Relaxed structures: Hf2ZrNb2S10

One point defect at a time was put into Hf2ZrNb2S10: S vacancy (site 6 of 10); S vacancy (site 9 of 10); Li interstitial. The perfect cell has 45 atoms. Its lattice was held, and the atoms relaxed.

Hf2ZrNb2S10 (P3m1), relaxed in r2SCAN+D3(BJ):
{"group": "P3m1", "cell": {"a": 3.539, "c": 29.304}, "sites": [["Hf", "1a", 0, 0, 0.2], ["Hf", "1a", 0, 0, 0.8011], ["Nb", "1a", 0, 0, 0.0006], ["Nb", "1a", 0, 0, 0.3995], ["S", "1b", "1/3", "2/3", 0.0501], ["S", "1b", "1/3", "2/3", 0.2504], ["S", "1b", "1/3", "2/3", 0.4491], ["S", "1b", "1/3", "2/3", 0.65], ["S", "1b", "1/3", "2/3", 0.8514], ["S", "1c", "2/3", "1/3", 0.1497], ["S", "1c", "2/3", "1/3", 0.3499], ["S", "1c", "2/3", "1/3", 0.5476], ["S", "1c", "2/3", "1/3", 0.7508], ["S", "1c", "2/3", "1/3", 0.951], ["Zr", "1a", 0, 0, 0.5988]]}

Hf2ZrNb2S10 (P3m1), relaxed in rVV10:
{"group": "P3m1", "cell": {"a": 3.579, "c": 29.298}, "sites": [["Hf", "1a", 0, 0, 0.2], ["Hf", "1a", 0, 0, 0.801], ["Nb", "1a", 0, 0, 0.0005], ["Nb", "1a", 0, 0, 0.3995], ["S", "1b", "1/3", "2/3", 0.0509], ["S", "1b", "1/3", "2/3", 0.251], ["S", "1b", "1/3", "2/3", 0.4498], ["S", "1b", "1/3", "2/3", 0.6507], ["S", "1b", "1/3", "2/3", 0.8521], ["S", "1c", "2/3", "1/3", 0.149], ["S", "1c", "2/3", "1/3", 0.3491], ["S", "1c", "2/3", "1/3", 0.5472], ["S", "1c", "2/3", "1/3", 0.75], ["S", "1c", "2/3", "1/3", 0.9502], ["Zr", "1a", 0, 0, 0.599]]}

A neutral S vacancy (site 6 of 10) in Hf2ZrNb2S10 (P3m1), 45-atom cell, relaxed in r2SCAN+D3(BJ):
{"group": "P31m", "cell": {"a": 6.13, "c": 29.304}, "sites": [["Hf", "3c", 0, 0.6665, 0.1989], ["Hf", "3c", 0, 0.6667, 0.7999], ["Nb", "3c", 0, 0.6667, 0.9994], ["Nb", "3c", 0, 0.668, 0.6005], ["S", "1a", 0, 0, 0.0491], ["S", "1a", 0, 0, 0.2493], ["S", "1a", 0, 0, 0.6502], ["S", "1a", 0, 0, 0.8503], ["S", "2b", "1/3", "2/3", 0.0491], ["S", "2b", "1/3", "2/3", 0.2495], ["S", "2b", "1/3", "2/3", 0.4545], ["S", "2b", "1/3", "2/3", 0.6499], ["S", "2b", "1/3", "2/3", 0.8503], ["S", "3c", 0, 0.3098, 0.3504], ["S", "3c", 0, 0.3328, 0.5507], ["S", "3c", 0, 0.3333, 0.1487], ["S", "3c", 0, 0.3333, 0.9498], ["S", "3c", 0, 0.3333, 0.7495], ["Zr", "3c", 0, 0.6247, 0.3992]]}

A neutral S vacancy (site 6 of 10) in Hf2ZrNb2S10 (P3m1), 45-atom cell, relaxed in rVV10:
{"group": "P31m", "cell": {"a": 6.199, "c": 29.298}, "sites": [["Hf", "3c", 0, 0.6664, 0.1989], ["Hf", "3c", 0, 0.6667, 0.7999], ["Nb", "3c", 0, 0.6667, 0.9995], ["Nb", "3c", 0, 0.6673, 0.6006], ["S", "1a", 0, 0, 0.0498], ["S", "1a", 0, 0, 0.2499], ["S", "1a", 0, 0, 0.6509], ["S", "1a", 0, 0, 0.851], ["S", "2b", "1/3", "2/3", 0.0498], ["S", "2b", "1/3", "2/3", 0.2502], ["S", "2b", "1/3", "2/3", 0.4551], ["S", "2b", "1/3", "2/3", 0.6507], ["S", "2b", "1/3", "2/3", 0.851], ["S", "3c", 0, 0.3098, 0.3499], ["S", "3c", 0, 0.3324, 0.55], ["S", "3c", 0, 0.3333, 0.148], ["S", "3c", 0, "1/3", 0.9491], ["S", "3c", 0, 0.3333, 0.7489], ["Zr", "3c", 0, 0.6244, 0.3992]]}

A neutral S vacancy (site 9 of 10) in Hf2ZrNb2S10 (P3m1), 45-atom cell, relaxed in r2SCAN+D3(BJ):
{"group": "P31m", "cell": {"a": 6.13, "c": 29.304}, "sites": [["Hf", "3c", 0, 0.3334, 0.7999], ["Hf", "3c", 0, 0.3334, 0.1989], ["Nb", "3c", 0, 0.3334, 0.6004], ["Nb", "3c", 0, 0.4006, 0.0027], ["S", "1a", 0, 0, 0.1487], ["S", "1a", 0, 0, 0.3498], ["S", "1a", 0, 0, 0.5509], ["S", "1a", 0, 0, 0.7497], ["S", "2b", "1/3", "2/3", 0.1482], ["S", "2b", "1/3", "2/3", 0.3498], ["S", "2b", "1/3", "2/3", 0.5508], ["S", "2b", "1/3", "2/3", 0.7497], ["S", "2b", "1/3", "2/3", 0.9484], ["S", "3c", 0, 0.6665, 0.2491], ["S", "3c", 0, 0.6667, 0.4523], ["S", "3c", 0, 0.6667, 0.6501], ["S", "3c", 0, 0.6671, 0.8505], ["S", "3c", 0, 0.7051, 0.0475], ["Zr", "3c", 0, 0.3333, 0.4011]]}

A neutral S vacancy (site 9 of 10) in Hf2ZrNb2S10 (P3m1), 45-atom cell, relaxed in rVV10:
{"group": "P31m", "cell": {"a": 6.199, "c": 29.298}, "sites": [["Hf", "3c", 0, 0.3334, 0.8], ["Hf", "3c", 0, 0.3335, 0.1991], ["Nb", "3c", 0, 0.3333, 0.6005], ["Nb", "3c", 0, 0.4011, 0.0025], ["S", "1a", 0, 0, 0.1482], ["S", "1a", 0, 0, 0.3492], ["S", "1a", 0, 0, 0.5502], ["S", "1a", 0, 0, 0.7491], ["S", "2b", "1/3", "2/3", 0.1476], ["S", "2b", "1/3", "2/3", 0.3492], ["S", "2b", "1/3", "2/3", 0.5502], ["S", "2b", "1/3", "2/3", 0.7491], ["S", "2b", "1/3", "2/3", 0.9472], ["S", "3c", 0, 0.6665, 0.2499], ["S", "3c", 0, 0.6667, 0.4528], ["S", "3c", 0, 0.6667, 0.6509], ["S", "3c", 0, 0.6673, 0.8512], ["S", "3c", 0, 0.7054, 0.048], ["Zr", "3c", 0, 0.3333, 0.401]]}

A neutral Li interstitial in Hf2ZrNb2S10 (P3m1), 45-atom cell, relaxed in r2SCAN+D3(BJ):
{"group": "P31m", "cell": {"a": 6.13, "c": 29.304}, "sites": [["Hf", "1a", 0, 0, 0.1923], ["Hf", "1a", 0, 0, 0.8], ["Hf", "2b", "1/3", "2/3", 0.1954], ["Hf", "2b", "1/3", "2/3", 0.8], ["Li", "1a", 0, 0, 0.3007], ["Nb", "1a", 0, 0, 0.6024], ["Nb", "1a", 0, 0, 0.9975], ["Nb", "2b", "1/3", "2/3", 0.6025], ["Nb", "2b", "1/3", "2/3", 0.9975], ["S", "3c", 0, 0.3303, 0.2461], ["S", "3c", 0, 0.3333, 0.652], ["S", "3c", 0, 0.3333, 0.8503], ["S", "3c", 0, 0.3334, 0.0471], ["S", "3c", 0, 0.3375, 0.4563], ["S", "3c", 0, 0.6629, 0.1446], ["S", "3c", 0, 0.6666, 0.5529], ["S", "3c", 0, "2/3", 0.7497], ["S", "3c", 0, 0.6667, 0.948], ["S", "3c", 0, 0.6699, 0.3528], ["Zr", "1a", 0, 0, 0.408], ["Zr", "2b", "1/3", "2/3", 0.4045]]}

A neutral Li interstitial in Hf2ZrNb2S10 (P3m1), 45-atom cell, relaxed in rVV10:
{"group": "P31m", "cell": {"a": 6.199, "c": 29.298}, "sites": [["Hf", "1a", 0, 0, 0.1916], ["Hf", "1a", 0, 0, 0.8], ["Hf", "2b", "1/3", "2/3", 0.1953], ["Hf", "2b", "1/3", "2/3", 0.8], ["Li", "1a", 0, 0, 0.3006], ["Nb", "1a", 0, 0, 0.6027], ["Nb", "1a", 0, 0, 0.9973], ["Nb", "2b", "1/3", "2/3", 0.6028], ["Nb", "2b", "1/3", "2/3", 0.9972], ["S", "3c", 0, 0.3303, 0.2464], ["S", "3c", 0, 0.3333, 0.653], ["S", "3c", 0, 0.3333, 0.851], ["S", "3c", 0, 0.3334, 0.0476], ["S", "3c", 0, 0.3378, 0.4571], ["S", "3c", 0, 0.6625, 0.1437], ["S", "3c", 0, 0.6666, 0.5525], ["S", "3c", 0, "2/3", 0.7491], ["S", "3c", 0, 0.6667, 0.947], ["S", "3c", 0, 0.6699, 0.3524], ["Zr", "1a", 0, 0, 0.4085], ["Zr", "2b", "1/3", "2/3", 0.4045]]}
